Crystal record: RbNaCdTe2 (Cm)

This crystal was derived from RbNaCdTe2 (I-4m2) by rearranging the Na and Cd atoms into a pattern of space group Cm.

How was it computed?
The geometry is from PBEsol (VASP, 450 eV cutoff) under symmetry constraints. Single-point runs followed with the hybrid HSE06 (VASP). Values from the machine-learned potential MACE-MPA-0 follow a separate relaxation.

Computing times, on virtual CPUs of a shared Intel Xeon server
Method | k-points | One run
PBEsol (VASP) | 3×3×3 | not given
r2SCAN (GPAW) | 3×3×3 | 30 min on 8 CPUs
DD-RSH-CAM (VASP) | 2×2×2 | not given
HSE06 (VASP) | 2×2×2 | not given
MACE-MPA-0 | n/a | under 1 s on 1 CPU
One run is the wall time to compute the 20-atom cell from scratch, at fixed geometry with those k-points, plus any analysis of its bands, orbitals and charges, which differs between methods. One run of DD-RSH-CAM (VASP) leaves out the run for its permittivity.

Spin-orbit coupling is left out of the properties listed below, though the crystal holds Te.

Where are the atoms?
data_RbNaCdTe2
_symmetry_space_group_name_H-M 'Cm'
_symmetry_Int_Tables_number 8
_cell_length_a 13.433
_cell_length_b 13.446
_cell_length_c 8.36
_cell_angle_alpha 90
_cell_angle_beta 113.73
_cell_angle_gamma 90
loop_
_atom_site_label
_atom_site_fract_x
_atom_site_fract_y
_atom_site_fract_z
Na1 0.0042 0.1185 0.5001
Na2 0.2477 0.1211 0.5142
Cd1 0.2538 0.3711 0.4872
Cd2 0.496 0.1322 0.501
Rb1 0.2495 0.2398 0.9964
Rb2 0.0047 0 0.9888
Rb3 0.4912 0 0.0023
Te1 0.0672 0.261 0.2695
Te2 0.3328 0 0.2846
Te3 0.8029 0 0.2573
Te4 0.1869 0 0.7619
Te5 0.4316 0.2545 0.7287
Te6 0.6814 0 0.7108

What is known of its stability?
At 0 K, MACE-MPA-0 finds it unstable against strain. In PBEsol another ordering, of space group P2/m, lies 20 meV/atom lower.

What does the calculation predict?
Method | Band gap (eV) | Formation energy (eV/atom) | Volume per atom (Å³) | Harmonic-mean electron mass (m_e)
PBEsol | 1.19 | −0.751 | 34.56 | 0.172
HSE06 | 2.04 | n/a | n/a | n/a
MACE-MPA-0 | n/a | −0.818 | 38.58 | n/a

In PBEsol the gap is direct in this ordered cell; the valence edge is mainly Te p; the conduction edge is mainly Te s, Cd s and Te p.